Relaxed structures: Ta4VN5

In Ta4VN5, one V atom in 4 was replaced by Ni or Bi. All runs used one cell of 40 atoms, in which the atoms and the lattice relaxed.

Ta4VN5 (P-6m2), relaxed in SG4 (VASP):
{"group": "P-6m2", "cell": {"a": 2.894, "c": 14.109}, "sites": [["N", "1c", "1/3", "2/3", 0], ["N", "2h", "1/3", "2/3", 0.2042], ["N", "2h", "1/3", "2/3", 0.408], ["Ta", "2g", 0, 0, 0.1022], ["Ta", "2g", 0, 0, 0.3068], ["V", "1b", 0, 0, 0.5]]}

Ta4VN5 (P-6m2), relaxed in HSE06 (our DFT code):
{"group": "P-6m2", "cell": {"a": 2.896, "c": 14.111}, "sites": [["N", "1e", "2/3", "1/3", 0], ["N", "2i", "2/3", "1/3", 0.2043], ["N", "2i", "2/3", "1/3", 0.4084], ["Ta", "2g", 0, 0, 0.1022], ["Ta", "2g", 0, 0, 0.3069], ["V", "1b", 0, 0, 0.5]]}

Ni substituting for V in Ta4VN5 (P-6m2), 1 in 4, spin-polarized, relaxed in r2SCAN (our DFT code):
{"group": "Amm2", "cell": {"a": 14.107, "b": 5.84, "c": 10.144}, "sites": [["N", "2b", 0.5, 0, 0.3315], ["N", "2b", 0.5, 0, 0.8312], ["N", "4c", 0.0926, 0, 0.8324], ["N", "4c", 0.0967, 0, 0.3238], ["N", "4c", 0.2956, 0, 0.3317], ["N", "4c", 0.2967, 0, 0.8314], ["N", "4e", 0.5, 0.2495, 0.581], ["N", "8f", 0.0947, 0.2398, 0.0858], ["N", "8f", 0.2954, 0.2492, 0.581], ["Ni", "2a", 0, 0, 0.5432], ["Ta", "4c", 0.1892, 0, 0.4971], ["Ta", "4c", 0.1935, 0, 0.9986], ["Ta", "4c", 0.3971, 0, 0.4979], ["Ta", "4c", 0.3976, 0, 0.9978], ["Ta", "8f", 0.1935, 0.2491, 0.2477], ["Ta", "8f", 0.3977, 0.2498, 0.7479], ["V", "2a", 0, 0, 0.0023], ["V", "4d", 0, 0.2401, 0.2488]]}

Ni substituting for V in Ta4VN5 (P-6m2), 1 in 4, spin-polarized, relaxed in PBEsol (our DFT code):
{"group": "Amm2", "cell": {"a": 14.035, "b": 5.809, "c": 10.082}, "sites": [["N", "2b", 0.5, 0, 0.3316], ["N", "2b", 0.5, 0, 0.8313], ["N", "4c", 0.0919, 0, 0.8326], ["N", "4c", 0.0971, 0, 0.3235], ["N", "4c", 0.2954, 0, 0.3319], ["N", "4c", 0.2969, 0, 0.8315], ["N", "4e", 0.5, 0.2495, 0.5811], ["N", "8f", 0.0948, 0.2391, 0.0866], ["N", "8f", 0.2951, 0.249, 0.581], ["Ni", "2a", 0, 0, 0.5323], ["Ta", "4c", 0.1888, 0, 0.4975], ["Ta", "4c", 0.1929, 0, 0.9989], ["Ta", "4c", 0.3971, 0, 0.498], ["Ta", "4c", 0.3975, 0, 0.9979], ["Ta", "8f", 0.1932, 0.2495, 0.248], ["Ta", "8f", 0.3976, 0.2498, 0.748], ["V", "2a", 0, 0, 0.0017], ["V", "4d", 0, 0.2438, 0.2506]]}

Ni substituting for V in Ta4VN5 (P-6m2), 1 in 4, spin-polarized, relaxed in HSE06 (our DFT code):
{"group": "Amm2", "cell": {"a": 14.064, "b": 5.83, "c": 10.12}, "sites": [["N", "2b", 0.5, 0, 0.3319], ["N", "2b", 0.5, 0, 0.8315], ["N", "4c", 0.0929, 0, 0.8328], ["N", "4c", 0.0971, 0, 0.3234], ["N", "4c", 0.2956, 0, 0.332], ["N", "4c", 0.2969, 0, 0.8318], ["N", "4e", 0.5, 0.2495, 0.5814], ["N", "8f", 0.0952, 0.2367, 0.0857], ["N", "8f", 0.2957, 0.2493, 0.5814], ["Ni", "2a", 0, 0, 0.5393], ["Ta", "4c", 0.1892, 0, 0.4976], ["Ta", "4c", 0.1939, 0, 0.9989], ["Ta", "4c", 0.3971, 0, 0.4982], ["Ta", "4c", 0.3977, 0, 0.9982], ["Ta", "8f", 0.1937, 0.2491, 0.2482], ["Ta", "8f", 0.3978, 0.2498, 0.7482], ["V", "2a", 0, 0, 0.0033], ["V", "4d", 0, 0.2357, 0.2451]]}

Bi substituting for V in Ta4VN5 (P-6m2), 1 in 4, relaxed in r2SCAN (our DFT code):
{"group": "P-6m2", "cell": {"a": 5.874, "c": 14.358}, "sites": [["Bi", "1f", "2/3", "1/3", 0.5], ["N", "1a", 0, 0, 0], ["N", "2g", 0, 0, 0.2004], ["N", "2g", 0, 0, 0.407], ["N", "3j", 0, 0.5, 0], ["N", "6n", 0.0014, 0.5007, 0.2002], ["N", "6n", 0.0193, 0.5097, 0.3947], ["Ta", "2i", "2/3", "1/3", 0.1004], ["Ta", "2i", "2/3", "1/3", 0.2991], ["Ta", "6n", 0.1664, 0.3328, 0.1006], ["Ta", "6n", 0.1678, 0.3356, 0.3025], ["V", "3k", 0.1632, 0.3265, 0.5]]}

Bi substituting for V in Ta4VN5 (P-6m2), 1 in 4, relaxed in PBEsol (our DFT code):
{"group": "P-6m2", "cell": {"a": 5.847, "c": 14.287}, "sites": [["Bi", "1f", "2/3", "1/3", 0.5], ["N", "1a", 0, 0, 0], ["N", "2g", 0, 0, 0.2005], ["N", "2g", 0, 0, 0.4069], ["N", "3j", 0, 0.5, 0], ["N", "6n", 0.0013, 0.5007, 0.2003], ["N", "6n", 0.0205, 0.5103, 0.3952], ["Ta", "2i", "2/3", "1/3", 0.1005], ["Ta", "2i", "2/3", "1/3", 0.2995], ["Ta", "6n", 0.1664, 0.3328, 0.1006], ["Ta", "6n", 0.1677, 0.3354, 0.3025], ["V", "3k", 0.1638, 0.3277, 0.5]]}

Bi substituting for V in Ta4VN5 (P-6m2), 1 in 4, relaxed in SG4 (VASP):
{"group": "P-6m2", "cell": {"a": 5.846, "c": 14.292}, "sites": [["Bi", "1f", "2/3", "1/3", 0.5], ["N", "1a", 0, 0, 0], ["N", "2g", 0, 0, 0.2005], ["N", "2g", 0, 0, 0.4069], ["N", "3j", 0, 0.5, 0], ["N", "6n", 0.0013, 0.5006, 0.2004], ["N", "6n", 0.0205, 0.5102, 0.3954], ["Ta", "2i", "2/3", "1/3", 0.1005], ["Ta", "2i", "2/3", "1/3", 0.2995], ["Ta", "6n", 0.1664, 0.3328, 0.1006], ["Ta", "6n", 0.1676, 0.3352, 0.3025], ["V", "3k", 0.164, 0.3281, 0.5]]}

Bi substituting for V in Ta4VN5 (P-6m2), 1 in 4, relaxed in HSE06 (our DFT code):
{"group": "P-6m2", "cell": {"a": 5.853, "c": 14.29}, "sites": [["Bi", "1f", "2/3", "1/3", 0.5], ["N", "1a", 0, 0, 0], ["N", "2g", 0, 0, 0.2007], ["N", "2g", 0, 0, 0.4085], ["N", "3j", 0.0001, 0.5, 0], ["N", "6n", 0.0014, 0.5007, 0.2005], ["N", "6n", 0.0196, 0.5098, 0.3955], ["Ta", "2i", "2/3", "1/3", 0.1006], ["Ta", "2i", "2/3", "1/3", 0.2996], ["Ta", "6n", 0.1664, 0.3329, 0.1008], ["Ta", "6n", 0.1679, 0.3358, 0.3028], ["V", "3k", 0.1638, 0.3276, 0.5]]}
